Crystal record: NaMgGa8 (C2/m)

NaMgGa8 was built from NaLiGa8 (C2/m; itself made from NaGa4 by substitution) by replacing Li by Mg.

Method
PBEsol: plane-wave DFT (GPAW), gave the structure
PET-MAD-S 1.6: machine-learned potential, relaxed for itself

Computing times, on virtual CPUs of a shared Intel Xeon (Granite Rapids) server
Method | k-points | One run
PBEsol (GPAW) | 8×8×4 | 4.2 min on 4 CPUs
PET-MAD-S 1.6 | n/a | under 1 s on 1 CPU
One run is the wall time to compute the 10-atom cell from scratch, at fixed geometry with those k-points, plus any analysis of its bands, orbitals and charges, which differs between methods.

The density of states is a broadened average over interpolated bands, and can be 20% or more from the value at the Fermi level itself. In a related crystal, the density of states at E_F still moved on a denser k-mesh.

Structure
{"space_group": "C2/m (No. 12)", "abc_angstrom": [11.931, 4.214, 8.379], "angles": [90, 111.07, 90], "sites": [["Mg", "2a", 0, 0, 0], ["Na", "2c", 0, 0, 0.5], ["Ga", "4i", 0.2626, 0, 0.3665], ["Ga", "4i", 0.4011, 0, 0.1776], ["Ga", "4i", 0.622, 0, 0.3025], ["Ga", "4i", 0.7643, 0, 0.1266]]}

Properties
Formation energy (eV/atom): PBEsol gives −0.095, PET-MAD-S 1.6 gives −0.107
Volume per atom (Å³): PBEsol gives 19.66, PET-MAD-S 1.6 gives 19.25
Density of states at E_F (states/eV per atom): PBEsol gives 0.26

It has no band gap in PBEsol, and the states at the Fermi level are mainly Ga p and Ga s.

Stability
At 0 K, PET-MAD-S 1.6 finds almost no stiffness against one strain.